Relaxed structures: AlBNP

In AlBNP, one Al atom in 9 was replaced by Zn, Ge or Sn. All runs used one cell of 36 atoms, in which the atoms and the lattice relaxed.

Zn substituting for Al in AlBNP (P3m1), 1 in 9, spin-polarized, relaxed in PBE+D3(BJ) (VASP):
{"group": "R3m", "cell": {"a": 9.525, "c": 19.131}, "sites": [["Al", "3a", 0, 0, 0.0549], ["Al", "3a", 0, 0, 0.3893], ["Al", "18c", 0.0011, 0.3364, 0.7223], ["B", "9b", 0.111, 0.222, 0.8898], ["B", "9b", 0.111, 0.222, 0.5545], ["B", "9b", 0.1111, 0.5555, 0.8893], ["N", "9b", 0.2164, 0.4328, 0.3887], ["N", "9b", 0.2214, 0.1107, 0.0558], ["N", "9b", 0.2222, 0.1111, 0.3888], ["P", "3a", 0, 0, 0.2252], ["P", "3a", 0, 0, 0.5505], ["P", "3a", 0, 0, 0.8922], ["P", "18c", 0.0002, 0.3335, 0.5552], ["Zn", "3a", 0, 0, 0.7221]]}

Ge substituting for Al in AlBNP (P3m1), 1 in 9, relaxed in PBE+D3(BJ) (VASP):
{"group": "R3m", "cell": {"a": 9.477, "c": 19.198}, "sites": [["Al", "3a", 0, 0, 0.0544], ["Al", "3a", 0, 0, 0.3855], ["Al", "18c", 0.0011, 0.3318, 0.0576], ["B", "9b", 0.1109, 0.2218, 0.8878], ["B", "9b", 0.111, 0.2221, 0.2223], ["B", "9b", 0.111, 0.2221, 0.5553], ["Ge", "3a", 0, 0, 0.7098], ["N", "9b", 0.221, 0.1105, 0.7221], ["N", "9b", 0.2214, 0.1107, 0.3894], ["N", "9b", 0.2222, 0.1111, 0.0561], ["P", "3a", 0, 0, 0.2262], ["P", "3a", 0, 0, 0.5729], ["P", "3a", 0, 0, 0.8941], ["P", "18c", 0.0001, 0.3337, 0.2188]]}

Sn substituting for Al in AlBNP (P3m1), 1 in 9, spin-polarized, relaxed in PBE+D3(BJ) (VASP):
{"group": "R3m", "cell": {"a": 9.538, "c": 19.286}, "sites": [["Al", "3a", 0, 0, 0.0597], ["Al", "3a", 0, 0, 0.3908], ["Al", "18c", 0.0019, 0.3403, 0.7197], ["B", "9b", 0.11, 0.555, 0.5572], ["B", "9b", 0.111, 0.222, 0.5555], ["B", "9b", 0.111, 0.222, 0.2224], ["N", "9b", 0.2136, 0.4272, 0.3879], ["N", "9b", 0.2206, 0.1103, 0.3882], ["N", "9b", 0.2217, 0.1108, 0.0552], ["P", "3a", 0, 0, 0.2174], ["P", "3a", 0, 0, 0.55], ["P", "3a", 0, 0, 0.8813], ["P", "18c", 0, 0.3335, 0.8914], ["Sn", "3a", 0, 0, 0.7351]]}
